Hexagonal Zr4InAlC2 from first principles

This crystal was modelled from Zr4GaAlC2 (P-6m2; itself made from Ti2AlC by substitution) by replacing Ga by In.

Structure relaxed by PBE in the program Quantum ESPRESSO. Relaxed separately: the machine-learned potential SevenNet-0.

Computing times, on virtual CPUs of a shared server
Method | k-points | One run
PBE (Quantum ESPRESSO) | 13×13×3 | 2 min on 6 CPUs
r2SCAN (GPAW) | 13×13×3 | not given
SevenNet-0 | n/a | under 1 s on 1 CPU
One run is the wall time to compute the 8-atom cell from scratch, at fixed geometry with those k-points, plus any analysis of its bands, orbitals and charges, which differs between methods.

The density of states is a broadened average over interpolated bands, and can be 20% or more from the value at the Fermi level itself. The formation energy's elemental references include diamond-cubic C.

The crystal is hexagonal (P-6m2). Its primitive cell in fractional coordinates:
a, b, c = 3.342, 3.342, 14.856 Å; α, β, γ = 90°, 90°, 120°
C 0.6667 0.3333 0.7451
C 0.6667 0.3333 0.2549
Al 0 0 0.5
In 0.3333 0.6667 0
Zr 0 0 0.828
Zr 0.3333 0.6667 0.3399
Zr 0.3333 0.6667 0.6601
Zr 0 0 0.172

Method | Formation energy (eV/atom) | Volume per atom (Å³) | Bulk modulus (GPa) | Density of states at E_F (states/eV per atom)
PBE | −0.738 | 17.97 | n/a | 0.31
SevenNet-0 | −0.707 | 18.11 | 119 | n/a

It has no band gap in PBE, and the states at the Fermi level are mainly Zr d.

At 0 K, SevenNet-0 finds no imaginary vibration in a supercell of 32 atoms.